Relaxed structures: MgZrPtPd

In MgZrPtPd, one Mg atom in 8 was replaced by Cu, Zn or In. All runs used one cell of 32 atoms, in which the atoms and the lattice relaxed.

MgZrPtPd (F-43m), relaxed in r2SCAN+SOC:
{"group": "F-43m", "cell": {"a": 6.507}, "sites": [["Mg", "4a", 0, 0, 0], ["Pd", "4d", 0.25, 0.25, 0.75], ["Pt", "4c", 0.25, 0.25, 0.25], ["Zr", "4b", 0, 0, 0.5]]}

MgZrPtPd (F-43m), relaxed in HSE06:
{"group": "F-43m", "cell": {"a": 6.506}, "sites": [["Mg", "4a", 0, 0, 0], ["Pd", "4d", 0.25, 0.25, 0.75], ["Pt", "4c", 0.25, 0.25, 0.25], ["Zr", "4b", 0, 0, 0.5]]}

MgZrPtPd (F-43m), relaxed in HSEsol:
{"group": "F-43m", "cell": {"a": 6.456}, "sites": [["Mg", "4a", 0, 0, 0], ["Pd", "4d", 0.25, 0.25, 0.75], ["Pt", "4c", 0.25, 0.25, 0.25], ["Zr", "4b", 0, 0, 0.5]]}

Cu substituting for Mg in MgZrPtPd (F-43m), 1 in 8, relaxed in r2SCAN:
{"group": "F-43m", "cell": {"a": 12.978}, "sites": [["Cu", "4a", 0, 0, 0], ["Mg", "4b", 0, 0, 0.5], ["Mg", "24g", 0, 0.25, 0.75], ["Pd", "16e", 0.1233, 0.1233, 0.6233], ["Pd", "16e", 0.1247, 0.1247, 0.1247], ["Pt", "16e", 0.1248, 0.1248, 0.3752], ["Pt", "16e", 0.1262, 0.1262, 0.8738], ["Zr", "4c", 0.25, 0.25, 0.25], ["Zr", "4d", 0.25, 0.25, 0.75], ["Zr", "24f", 0, 0, 0.2459]]}

Cu substituting for Mg in MgZrPtPd (F-43m), 1 in 8, relaxed in PBEsol:
{"group": "F-43m", "cell": {"a": 12.898}, "sites": [["Cu", "4a", 0, 0, 0], ["Mg", "4b", 0, 0, 0.5], ["Mg", "24g", 0.0001, 0.25, 0.75], ["Pd", "16e", 0.1236, 0.1236, 0.6236], ["Pd", "16e", 0.1246, 0.1246, 0.1246], ["Pt", "16e", 0.1247, 0.1247, 0.3753], ["Pt", "16e", 0.1258, 0.1258, 0.8742], ["Zr", "4c", 0.25, 0.25, 0.25], ["Zr", "4d", 0.25, 0.25, 0.75], ["Zr", "24f", 0, 0, 0.2459]]}

Cu substituting for Mg in MgZrPtPd (F-43m), 1 in 8, relaxed in r2SCAN+SOC:
{"group": "F-43m", "cell": {"a": 12.97}, "sites": [["Cu", "4a", 0, 0, 0], ["Mg", "4b", 0, 0, 0.5], ["Mg", "24g", 0.0001, 0.25, 0.75], ["Pd", "16e", 0.1233, 0.1233, 0.6233], ["Pd", "16e", 0.1248, 0.1248, 0.1248], ["Pt", "16e", 0.1248, 0.1248, 0.3752], ["Pt", "16e", 0.1261, 0.1261, 0.8739], ["Zr", "4c", 0.25, 0.25, 0.25], ["Zr", "4d", 0.25, 0.25, 0.75], ["Zr", "24f", 0, 0, 0.2459]]}

Cu substituting for Mg in MgZrPtPd (F-43m), 1 in 8, relaxed in HSE06:
{"group": "F-43m", "cell": {"a": 12.971}, "sites": [["Cu", "4a", 0, 0, 0], ["Mg", "4b", 0, 0, 0.5], ["Mg", "24g", 0.0001, 0.25, 0.75], ["Pd", "16e", 0.1233, 0.1233, 0.6233], ["Pd", "16e", 0.1251, 0.1251, 0.1251], ["Pt", "16e", 0.1248, 0.1248, 0.3752], ["Pt", "16e", 0.1263, 0.1263, 0.8737], ["Zr", "4c", 0.25, 0.25, 0.25], ["Zr", "4d", 0.25, 0.25, 0.75], ["Zr", "24f", 0, 0, 0.246]]}

Cu substituting for Mg in MgZrPtPd (F-43m), 1 in 8, relaxed in HSEsol:
{"group": "F-43m", "cell": {"a": 12.868}, "sites": [["Cu", "4a", 0, 0, 0], ["Mg", "4b", 0, 0, 0.5], ["Mg", "24g", 0.0001, 0.25, 0.75], ["Pd", "16e", 0.1234, 0.1234, 0.6234], ["Pd", "16e", 0.1249, 0.1249, 0.1249], ["Pt", "16e", 0.1248, 0.1248, 0.3752], ["Pt", "16e", 0.126, 0.126, 0.874], ["Zr", "4c", 0.25, 0.25, 0.25], ["Zr", "4d", 0.25, 0.25, 0.75], ["Zr", "24f", 0, 0, 0.246]]}

Zn substituting for Mg in MgZrPtPd (F-43m), 1 in 8, relaxed in r2SCAN:
{"group": "F-43m", "cell": {"a": 12.995}, "sites": [["Mg", "4b", 0, 0, 0.5], ["Mg", "24g", 0, 0.25, 0.25], ["Pd", "16e", 0.124, 0.124, 0.124], ["Pd", "16e", 0.1241, 0.1241, 0.6241], ["Pt", "16e", 0.125, 0.125, 0.375], ["Pt", "16e", 0.1253, 0.1253, 0.8747], ["Zn", "4a", 0, 0, 0], ["Zr", "4c", 0.25, 0.25, 0.25], ["Zr", "4d", 0.25, 0.25, 0.75], ["Zr", "24f", 0, 0, 0.2481]]}

Zn substituting for Mg in MgZrPtPd (F-43m), 1 in 8, relaxed in PBEsol:
{"group": "F-43m", "cell": {"a": 12.915}, "sites": [["Mg", "4b", 0, 0, 0.5], ["Mg", "24g", 0, 0.25, 0.75], ["Pd", "16e", 0.124, 0.124, 0.124], ["Pd", "16e", 0.1243, 0.1243, 0.6243], ["Pt", "16e", 0.125, 0.125, 0.375], ["Pt", "16e", 0.125, 0.125, 0.875], ["Zn", "4a", 0, 0, 0], ["Zr", "4c", 0.25, 0.25, 0.25], ["Zr", "4d", 0.25, 0.25, 0.75], ["Zr", "24f", 0, 0, 0.2481]]}

Zn substituting for Mg in MgZrPtPd (F-43m), 1 in 8, relaxed in r2SCAN+SOC:
{"group": "F-43m", "cell": {"a": 12.987}, "sites": [["Mg", "4b", 0, 0, 0.5], ["Mg", "24g", 0, 0.25, 0.75], ["Pd", "16e", 0.124, 0.124, 0.124], ["Pd", "16e", 0.1241, 0.1241, 0.6241], ["Pt", "16e", 0.125, 0.125, 0.375], ["Pt", "16e", 0.1252, 0.1252, 0.8748], ["Zn", "4a", 0, 0, 0], ["Zr", "4c", 0.25, 0.25, 0.25], ["Zr", "4d", 0.25, 0.25, 0.75], ["Zr", "24f", 0, 0, 0.2481]]}

Zn substituting for Mg in MgZrPtPd (F-43m), 1 in 8, relaxed in HSE06:
{"group": "F-43m", "cell": {"a": 12.987}, "sites": [["Mg", "4b", 0, 0, 0.5], ["Mg", "24g", 0.0001, 0.25, 0.75], ["Pd", "16e", 0.1242, 0.1242, 0.6242], ["Pd", "16e", 0.1243, 0.1243, 0.1243], ["Pt", "16e", 0.125, 0.125, 0.375], ["Pt", "16e", 0.1252, 0.1252, 0.8748], ["Zn", "4a", 0, 0, 0], ["Zr", "4c", 0.25, 0.25, 0.25], ["Zr", "4d", 0.25, 0.25, 0.75], ["Zr", "24f", 0, 0, 0.2482]]}

Zn substituting for Mg in MgZrPtPd (F-43m), 1 in 8, relaxed in HSEsol:
{"group": "F-43m", "cell": {"a": 12.884}, "sites": [["Mg", "4b", 0, 0, 0.5], ["Mg", "24g", 0.0001, 0.25, 0.75], ["Pd", "16e", 0.1241, 0.1241, 0.1241], ["Pd", "16e", 0.1243, 0.1243, 0.6243], ["Pt", "16e", 0.125, 0.125, 0.375], ["Pt", "16e", 0.1251, 0.1251, 0.8749], ["Zn", "4a", 0, 0, 0], ["Zr", "4c", 0.25, 0.25, 0.25], ["Zr", "4d", 0.25, 0.25, 0.75], ["Zr", "24f", 0, 0, 0.2482]]}

In substituting for Mg in MgZrPtPd (F-43m), 1 in 8, relaxed in r2SCAN:
{"group": "F-43m", "cell": {"a": 13.044}, "sites": [["In", "4a", 0, 0, 0], ["Mg", "4b", 0, 0, 0.5], ["Mg", "24g", 0.0003, 0.25, 0.75], ["Pd", "16e", 0.124, 0.124, 0.624], ["Pd", "16e", 0.1267, 0.1267, 0.1267], ["Pt", "16e", 0.1249, 0.1249, 0.3751], ["Pt", "16e", 0.1272, 0.1272, 0.8728], ["Zr", "4c", 0.25, 0.25, 0.25], ["Zr", "4d", 0.25, 0.25, 0.75], ["Zr", "24f", 0, 0, 0.2501]]}

In substituting for Mg in MgZrPtPd (F-43m), 1 in 8, relaxed in PBEsol:
{"group": "F-43m", "cell": {"a": 12.964}, "sites": [["In", "4a", 0, 0, 0], ["Mg", "4b", 0, 0, 0.5], ["Mg", "24g", 0.0003, 0.25, 0.75], ["Pd", "16e", 0.1242, 0.1242, 0.6242], ["Pd", "16e", 0.1266, 0.1266, 0.1266], ["Pt", "16e", 0.1249, 0.1249, 0.3751], ["Pt", "16e", 0.127, 0.127, 0.873], ["Zr", "4c", 0.25, 0.25, 0.25], ["Zr", "4d", 0.25, 0.25, 0.75], ["Zr", "24f", 0, 0, 0.25]]}

In substituting for Mg in MgZrPtPd (F-43m), 1 in 8, relaxed in r2SCAN+SOC:
{"group": "F-43m", "cell": {"a": 13.036}, "sites": [["In", "4a", 0, 0, 0], ["Mg", "4b", 0, 0, 0.5], ["Mg", "24g", 0.0003, 0.25, 0.75], ["Pd", "16e", 0.124, 0.124, 0.624], ["Pd", "16e", 0.1268, 0.1268, 0.1268], ["Pt", "16e", 0.1249, 0.1249, 0.3751], ["Pt", "16e", 0.1271, 0.1271, 0.8729], ["Zr", "4c", 0.25, 0.25, 0.25], ["Zr", "4d", 0.25, 0.25, 0.75], ["Zr", "24f", 0, 0, 0.2501]]}

In substituting for Mg in MgZrPtPd (F-43m), 1 in 8, relaxed in HSE06:
{"group": "F-43m", "cell": {"a": 13.033}, "sites": [["In", "4a", 0, 0, 0], ["Mg", "4b", 0, 0, 0.5], ["Mg", "24g", 0.0004, 0.25, 0.75], ["Pd", "16e", 0.124, 0.124, 0.624], ["Pd", "16e", 0.1268, 0.1268, 0.1268], ["Pt", "16e", 0.1249, 0.1249, 0.3751], ["Pt", "16e", 0.1269, 0.1269, 0.8731], ["Zr", "4c", 0.25, 0.25, 0.25], ["Zr", "4d", 0.25, 0.25, 0.75], ["Zr", "24f", 0, 0, 0.2501]]}

In substituting for Mg in MgZrPtPd (F-43m), 1 in 8, relaxed in HSEsol:
{"group": "F-43m", "cell": {"a": 12.93}, "sites": [["In", "4a", 0, 0, 0], ["Mg", "4b", 0, 0, 0.5], ["Mg", "24g", 0.0004, 0.25, 0.75], ["Pd", "16e", 0.1241, 0.1241, 0.6241], ["Pd", "16e", 0.1266, 0.1266, 0.1266], ["Pt", "16e", 0.125, 0.125, 0.375], ["Pt", "16e", 0.1268, 0.1268, 0.8732], ["Zr", "4c", 0.25, 0.25, 0.25], ["Zr", "4d", 0.25, 0.25, 0.75], ["Zr", "24f", 0, 0, 0.2501]]}
